Crystal record: Ga5Al3N3As5 (P3m1)

Ga5Al3N3As5 was derived from Ga5Al3P3As5 (P3m1; itself made from GaAs by substitution) by replacing P by N.

Structure relaxed by LDA in the program VASP. Relaxed separately: the machine-learned potential PET-OMAD-S.

Computing times, on virtual CPUs of a shared server
Method | k-points | One run
LDA (VASP) | 9×9×1 | 3.8 min on 1 CPU
PET-OMAD-S | n/a | under 1 s on 1 CPU
One run is the wall time to compute the 16-atom cell from scratch, at fixed geometry with those k-points, plus any analysis of its bands, orbitals and charges, which differs between methods.

The density of states is a broadened average over interpolated bands, and can be 20% or more from the value at the Fermi level itself.

Formation energy (eV/atom): LDA gives −0.327, PET-OMAD-S gives −0.257
Volume per atom (Å³): LDA gives 17.57, PET-OMAD-S gives 17.98
Bulk modulus (GPa): PET-OMAD-S gives 87
Density of states within 0.4 eV of E_F (states/eV per atom): LDA gives 0.07

It has no band gap in LDA, and the states at the Fermi level are mainly As p.

At 0 K, PET-OMAD-S finds no imaginary vibration in a supercell of 64 atoms.

Trigonal, P3m1 (No. 156), with a = 3.667 Å, c = 24.134 Å
Al 1b (1/3, 2/3, 0.2482), 1c (2/3, 1/3, 0.6292), 1b (1/3, 2/3, 0.0092)
N 1b (1/3, 2/3, 0.0866), 1b (1/3, 2/3, 0.6117), 1c (2/3, 1/3, 0.7058)
Ga 1c (2/3, 1/3, 0.1069), 1b (1/3, 2/3, 0.5311), 1c (2/3, 1/3, 0.3900), 1b (1/3, 2/3, 0.7244), 1c (2/3, 1/3, 0.8667)
As 1c (2/3, 1/3, 0.2075), 1b (1/3, 2/3, 0.3495), 1c (2/3, 1/3, 0.4897), 1b (1/3, 2/3, 0.8258), 1c (2/3, 1/3, 0.9658)